Tetragonal NdAgIn3 from first principles

NdAgIn3 was derived from NdCuGa3 (I4mm) by replacing Ga by In, then replacing Cu by Ag.

How was it computed?
VASP relaxed the cell in PBEsol, with PBE PAW potentials (Ag, In_d, Nd), a 500 eV cutoff, Gaussian smearing of 0.1 eV. That geometry also served for the hybrid HSE06 (our DFT code) and PBEsol+U (our DFT code; an effective U of 6 eV on Nd f (orthogonalised atomic orbitals)).

Computing times, on virtual CPUs of a shared AMD EPYC server
Method | k-points | One run
PBEsol (VASP) | 8×8×8 | not given
PBEsol+U (our DFT code) | 8×8×8 | 1.7 min on 1 CPU
r2SCAN (VASP) | 8×8×8 | not given
mBEEF (VASP) | 8×8×8 | not given
HSE06 (our DFT code) | 7×7×7 | 9.6 min on 8 CPUs
One run is the wall time to compute the 5-atom cell from scratch, at fixed geometry with those k-points, plus any analysis of its bands, orbitals and charges, which differs between methods.

PBEsol: Without U the 4f levels lie too near the Fermi level. HSE06: An open 4f shell can settle in one of several states, which need not be the lowest. PBEsol+U: An open 4f shell can settle in one of several states, which need not be the lowest. HSE06 tends to make a metal's bands too wide and its moments too large, so a GGA is often nearer to measurement. The density of states is a broadened average over interpolated bands, and can be 20% or more from the value at the Fermi level itself. The spins were started parallel, and another order may lie lower.

Where are the atoms?
The crystal is tetragonal (I4mm). Its primitive cell in POSCAR format:
NdAgIn3
1.0
0 -4.4988 0
-4.4988 0 0
2.2494 -2.2494 -6.0997
Ag In Nd
1 3 1
Direct
0.3883 0.6117 0.2233
0.6026 0.3974 0.7948
0.7572 0.7428 0.4856
0.2572 0.2428 0.4856
0.001 0.999 0.998

What is known of its stability?
At 0 K, the machine-learned potential PET-OMat-S finds no imaginary vibration in a supercell of 40 atoms.

What does the calculation predict?
Formation energy (eV/atom): PBEsol gives −0.334
Spin moment per atom (μB): PBEsol gives 0.72, HSE06 gives 0.61, PBEsol+U gives 0.62
Volume per atom (Å³): PBEsol gives 24.69
Density of states at E_F (states/eV per atom): PBEsol gives 1.25, HSE06 gives 0.23, PBEsol+U gives 0.51

It has no band gap in PBEsol, and the states at the Fermi level are mainly Nd f. It has none in HSE06 either. PBEsol in our DFT code has no result, as it didn't converge within the allowed steps. r2SCAN in our DFT code has no result, as it didn't converge within the allowed steps.